Relaxed structures: AcCuOS

In AcCuOS, a fraction x of the S atoms was replaced by Se. Every composition used one cell of 16 atoms with 4 of these sites, and the atoms and the lattice relaxed.

AcCuOS (P4/nmm), relaxed in HSE06 (VASP):
{"group": "P4/nmm", "origin": 2, "cell": {"a": 4.086, "c": 8.713}, "sites": [["Ac", "2c", 0.25, 0.25, 0.652], ["Cu", "2a", 0.25, 0.75, 0], ["O", "2b", 0.25, 0.75, 0.5], ["S", "2c", 0.25, 0.25, 0.1525]]}

AcCuOS (P4/nmm), relaxed in PBEsol (VASP):
{"group": "P4/nmm", "origin": 2, "cell": {"a": 4.039, "c": 8.56}, "sites": [["Ac", "2c", 0.25, 0.25, 0.6561], ["Cu", "2a", 0.25, 0.75, 0], ["O", "2b", 0.25, 0.75, 0.5], ["S", "2c", 0.25, 0.25, 0.1506]]}

AcCuOS (P4/nmm), relaxed in r2SCAN (VASP):
{"group": "P4/nmm", "origin": 2, "cell": {"a": 4.086, "c": 8.699}, "sites": [["Ac", "2c", 0.25, 0.25, 0.6539], ["Cu", "2a", 0.25, 0.75, 0], ["O", "2b", 0.25, 0.75, 0.5], ["S", "2c", 0.25, 0.25, 0.1493]]}

Ac4Cu4O4SeS3 (I4mm), relaxed in PBEsol (VASP):
{"group": "I4mm", "cell": {"a": 5.75, "c": 17.212}, "sites": [["Ac", "2a", 0, 0, 0.4209], ["Ac", "2a", 0, 0, 0.9229], ["Ac", "4b", 0, 0.5, 0.0759], ["Cu", "8c", 0.2347, 0.2347, 0.7528], ["O", "8c", 0.2495, 0.2495, 0.4989], ["S", "2a", 0, 0, 0.6708], ["S", "4b", 0, 0.5, 0.3257], ["Se", "2a", 0, 0, 0.1755]]}

Ac4Cu4O4SeS3 (I4mm), relaxed in r2SCAN (VASP):
{"group": "I4mm", "cell": {"a": 5.813, "c": 17.513}, "sites": [["Ac", "2a", 0, 0, 0.422], ["Ac", "2a", 0, 0, 0.924], ["Ac", "4b", 0, 0.5, 0.0747], ["Cu", "8c", 0.2335, 0.2335, 0.753], ["O", "8c", 0.2495, 0.2495, 0.4987], ["S", "2a", 0, 0, 0.6713], ["S", "4b", 0, 0.5, 0.3251], ["Se", "2a", 0, 0, 0.1761]]}

Ac2Cu2O2SeS (Imma), relaxed in PBEsol (VASP):
{"group": "Imma", "cell": {"a": 5.772, "b": 5.802, "c": 17.295}, "sites": [["Ac", "4e", 0, 0.25, 0.0753], ["Ac", "4e", 0, 0.25, 0.5768], ["Cu", "8g", 0.25, 0.0262, 0.25], ["O", "8f", 0.2493, 0, 0.5], ["S", "4e", 0, 0.25, 0.3289], ["Se", "4e", 0, 0.25, 0.8258]]}

Ac2Cu2O2SeS (Imma), relaxed in r2SCAN (VASP):
{"group": "Imma", "cell": {"a": 5.838, "b": 5.86, "c": 17.61}, "sites": [["Ac", "4e", 0, 0.25, 0.0741], ["Ac", "4e", 0, 0.25, 0.5756], ["Cu", "8g", 0.25, 0.028, 0.25], ["O", "8f", 0.2493, 0, 0.5], ["S", "4e", 0, 0.25, 0.3283], ["Se", "4e", 0, 0.25, 0.8251]]}

Ac4Cu4O4Se3S (I4mm), relaxed in PBEsol (VASP):
{"group": "I4mm", "cell": {"a": 5.813, "c": 17.43}, "sites": [["Ac", "2a", 0, 0, 0.0745], ["Ac", "2a", 0, 0, 0.573], ["Ac", "4b", 0, 0.5, 0.4237], ["Cu", "8c", 0.2327, 0.2327, 0.7528], ["O", "8c", 0.2497, 0.2497, 0.9988], ["S", "2a", 0, 0, 0.8313], ["Se", "2a", 0, 0, 0.3252], ["Se", "4b", 0, 0.5, 0.171]]}

Ac4Cu4O4Se3S (I4mm), relaxed in r2SCAN (VASP):
{"group": "I4mm", "cell": {"a": 5.872, "c": 17.768}, "sites": [["Ac", "2a", 0, 0, 0.0734], ["Ac", "2a", 0, 0, 0.5718], ["Ac", "4b", 0, 0.5, 0.4249], ["Cu", "8c", 0.2318, 0.2318, 0.7528], ["O", "8c", 0.2497, 0.2497, 0.9988], ["S", "2a", 0, 0, 0.8306], ["Se", "2a", 0, 0, 0.3247], ["Se", "4b", 0, 0.5, 0.1718]]}

AcCuOSe (P4/nmm), relaxed in HSE06 (VASP):
{"group": "P4/nmm", "origin": 2, "cell": {"a": 4.166, "c": 9.001}, "sites": [["Ac", "2c", 0.25, 0.25, 0.6437], ["Cu", "2a", 0.25, 0.75, 0], ["O", "2b", 0.25, 0.75, 0.5], ["Se", "2c", 0.25, 0.25, 0.1608]]}

AcCuOSe (P4/nmm), relaxed in PBEsol (VASP):
{"group": "P4/nmm", "origin": 2, "cell": {"a": 4.125, "c": 8.789}, "sites": [["Ac", "2c", 0.25, 0.25, 0.6482], ["Cu", "2a", 0.25, 0.75, 0], ["O", "2b", 0.25, 0.75, 0.5], ["Se", "2c", 0.25, 0.25, 0.1599]]}

AcCuOSe (P4/nmm), relaxed in r2SCAN (VASP):
{"group": "P4/nmm", "origin": 2, "cell": {"a": 4.167, "c": 8.962}, "sites": [["Ac", "2c", 0.25, 0.25, 0.6458], ["Cu", "2a", 0.25, 0.75, 0], ["O", "2b", 0.25, 0.75, 0.5], ["Se", "2c", 0.25, 0.25, 0.1583]]}
